Relaxed structures: NbO

Shear strain was applied to NbO between [001] and [110]. The strain is the decrease of the right angle between them, in hundredths of a radian. Only the atoms relaxed in the strained cells.

NbO (Pm-3m), relaxed in WC (ABINIT):
{"group": "Pm-3m", "cell": {"a": 4.195}, "sites": [["Nb", "3c", 0, 0.5, 0.5], ["O", "3d", 0, 0, 0.5]]}

NbO (Pm-3m), relaxed in OFR2 (VASP):
{"group": "Pm-3m", "cell": {"a": 4.199}, "sites": [["Nb", "3c", 0, 0.5, 0.5], ["O", "3d", 0, 0, 0.5]]}

NbO (Pm-3m), relaxed in SCAN (VASP):
{"group": "Pm-3m", "cell": {"a": 4.208}, "sites": [["Nb", "3c", 0, 0.5, 0.5], ["O", "3d", 0, 0, 0.5]]}

NbO (Pm-3m), relaxed in HSE06 (VASP):
{"group": "Pm-3m", "cell": {"a": 4.194}, "sites": [["Nb", "3c", 0, 0.5, 0.5], ["O", "3d", 0, 0, 0.5]]}

NbO (Pm-3m), relaxed in AM05 (SIESTA):
{"group": "Pm-3m", "cell": {"a": 4.193}, "sites": [["Nb", "3c", 0, 0.5, 0.5], ["O", "3d", 0, 0, 0.5]]}

NbO (Pm-3m), +2.25% shear strain between [001] and [110], relaxed in r2SCAN (VASP):
{"group": "C2/m", "cell": {"a": 5.964, "b": 5.964, "c": 4.218, "beta": 91.29}, "sites": [["Nb", "2b", 0, 0.5, 0], ["Nb", "4f", 0.25, 0.25, 0.5], ["O", "2c", 0, 0, 0.5], ["O", "4e", 0.25, 0.25, 0]]}

NbO (Pm-3m), +2.25% shear strain between [001] and [110], relaxed in PBEsol (VASP):
{"group": "C2/m", "cell": {"a": 5.924, "b": 5.924, "c": 4.189, "beta": 91.29}, "sites": [["Nb", "2b", 0, 0.5, 0], ["Nb", "4f", 0.25, 0.25, 0.5], ["O", "2c", 0, 0, 0.5], ["O", "4e", 0.25, 0.25, 0]]}

NbO (Pm-3m), +2.25% shear strain between [001] and [110], relaxed in OFR2 (VASP):
{"group": "C2/m", "cell": {"a": 5.939, "b": 5.939, "c": 4.2, "beta": 91.29}, "sites": [["Nb", "2b", 0, 0.5, 0], ["Nb", "4f", 0.25, 0.25, 0.5], ["O", "2c", 0, 0, 0.5], ["O", "4e", 0.25, 0.25, 0]]}

NbO (Pm-3m), +2.25% shear strain between [001] and [110], relaxed in SCAN (VASP):
{"group": "C2/m", "cell": {"a": 5.952, "b": 5.952, "c": 4.209, "beta": 91.29}, "sites": [["Nb", "2b", 0, 0.5, 0], ["Nb", "4f", 0.25, 0.25, 0.5], ["O", "2c", 0, 0, 0.5], ["O", "4e", 0.25, 0.25, 0]]}

NbO (Pm-3m), +2.25% shear strain between [001] and [110], relaxed in AM05 (SIESTA):
{"group": "C2/m", "cell": {"a": 5.931, "b": 5.93, "c": 4.194, "beta": 91.29}, "sites": [["Nb", "2b", 0, 0.5, 0], ["Nb", "4f", 0.25, 0.25, 0.5], ["O", "2c", 0, 0, 0.5], ["O", "4e", 0.25, 0.25, 0]]}

NbO (Pm-3m), +4.5% shear strain between [001] and [110], relaxed in r2SCAN (VASP):
{"group": "C2/m", "cell": {"a": 5.966, "b": 5.964, "c": 4.218, "beta": 92.58}, "sites": [["Nb", "2b", 0, 0.5, 0], ["Nb", "4f", 0.25, 0.25, 0.5], ["O", "2c", 0, 0, 0.5], ["O", "4e", 0.25, 0.25, 0]]}

NbO (Pm-3m), +4.5% shear strain between [001] and [110], relaxed in PBEsol (VASP):
{"group": "C2/m", "cell": {"a": 5.926, "b": 5.924, "c": 4.19, "beta": 92.58}, "sites": [["Nb", "2b", 0, 0.5, 0], ["Nb", "4f", 0.25, 0.25, 0.5], ["O", "2c", 0, 0, 0.5], ["O", "4e", 0.25, 0.25, 0]]}

NbO (Pm-3m), +4.5% shear strain between [001] and [110], relaxed in OFR2 (VASP):
{"group": "C2/m", "cell": {"a": 5.94, "b": 5.939, "c": 4.2, "beta": 92.58}, "sites": [["Nb", "2b", 0, 0.5, 0], ["Nb", "4f", 0.25, 0.25, 0.5], ["O", "2c", 0, 0, 0.5], ["O", "4e", 0.25, 0.25, 0]]}

NbO (Pm-3m), +4.5% shear strain between [001] and [110], relaxed in SCAN (VASP):
{"group": "C2/m", "cell": {"a": 5.953, "b": 5.952, "c": 4.209, "beta": 92.58}, "sites": [["Nb", "2b", 0, 0.5, 0], ["Nb", "4f", 0.25, 0.25, 0.5], ["O", "2c", 0, 0, 0.5], ["O", "4e", 0.25, 0.25, 0]]}

NbO (Pm-3m), +4.5% shear strain between [001] and [110], relaxed in AM05 (SIESTA):
{"group": "C2/m", "cell": {"a": 5.932, "b": 5.93, "c": 4.194, "beta": 92.58}, "sites": [["Nb", "2b", 0, 0.5, 0], ["Nb", "4f", 0.25, 0.25, 0.5], ["O", "2c", 0, 0, 0.5], ["O", "4e", 0.25, 0.25, 0]]}

NbO (Pm-3m), +6.75% shear strain between [001] and [110], relaxed in r2SCAN (VASP):
{"group": "C2/m", "cell": {"a": 5.968, "b": 5.964, "c": 4.22, "beta": 93.87}, "sites": [["Nb", "2b", 0, 0.5, 0], ["Nb", "4f", 0.25, 0.25, 0.5], ["O", "2c", 0, 0, 0.5], ["O", "4e", 0.25, 0.25, 0]]}

NbO (Pm-3m), +6.75% shear strain between [001] and [110], relaxed in PBEsol (VASP):
{"group": "C2/m", "cell": {"a": 5.927, "b": 5.924, "c": 4.191, "beta": 93.87}, "sites": [["Nb", "2b", 0, 0.5, 0], ["Nb", "4f", 0.25, 0.25, 0.5], ["O", "2c", 0, 0, 0.5], ["O", "4e", 0.25, 0.25, 0]]}

NbO (Pm-3m), +6.75% shear strain between [001] and [110], relaxed in WC (ABINIT):
{"group": "C2/m", "cell": {"a": 5.935, "b": 5.932, "c": 4.197, "beta": 93.87}, "sites": [["Nb", "2b", 0, 0.5, 0], ["Nb", "4f", 0.25, 0.25, 0.5], ["O", "2c", 0, 0, 0.5], ["O", "4e", 0.25, 0.25, 0]]}

NbO (Pm-3m), +6.75% shear strain between [001] and [110], relaxed in OFR2 (VASP):
{"group": "C2/m", "cell": {"a": 5.942, "b": 5.939, "c": 4.202, "beta": 93.87}, "sites": [["Nb", "2b", 0, 0.5, 0], ["Nb", "4f", 0.25, 0.25, 0.5], ["O", "2c", 0, 0, 0.5], ["O", "4e", 0.25, 0.25, 0]]}

NbO (Pm-3m), +6.75% shear strain between [001] and [110], relaxed in SCAN (VASP):
{"group": "C2/m", "cell": {"a": 5.955, "b": 5.952, "c": 4.211, "beta": 93.87}, "sites": [["Nb", "2b", 0, 0.5, 0], ["Nb", "4f", 0.25, 0.25, 0.5], ["O", "2c", 0, 0, 0.5], ["O", "4e", 0.25, 0.25, 0]]}

NbO (Pm-3m), +6.75% shear strain between [001] and [110], relaxed in HSE06 (VASP):
{"group": "C2/m", "cell": {"a": 5.935, "b": 5.931, "c": 4.196, "beta": 93.87}, "sites": [["Nb", "2b", 0, 0.5, 0], ["Nb", "4f", 0.25, 0.25, 0.5], ["O", "2c", 0, 0, 0.5], ["O", "4e", 0.25, 0.25, 0]]}

NbO (Pm-3m), +6.75% shear strain between [001] and [110], relaxed in AM05 (SIESTA):
{"group": "C2/m", "cell": {"a": 5.934, "b": 5.93, "c": 4.196, "beta": 93.87}, "sites": [["Nb", "2b", 0, 0.5, 0], ["Nb", "4f", 0.25, 0.25, 0.5], ["O", "2c", 0, 0, 0.5], ["O", "4e", 0.25, 0.25, 0]]}
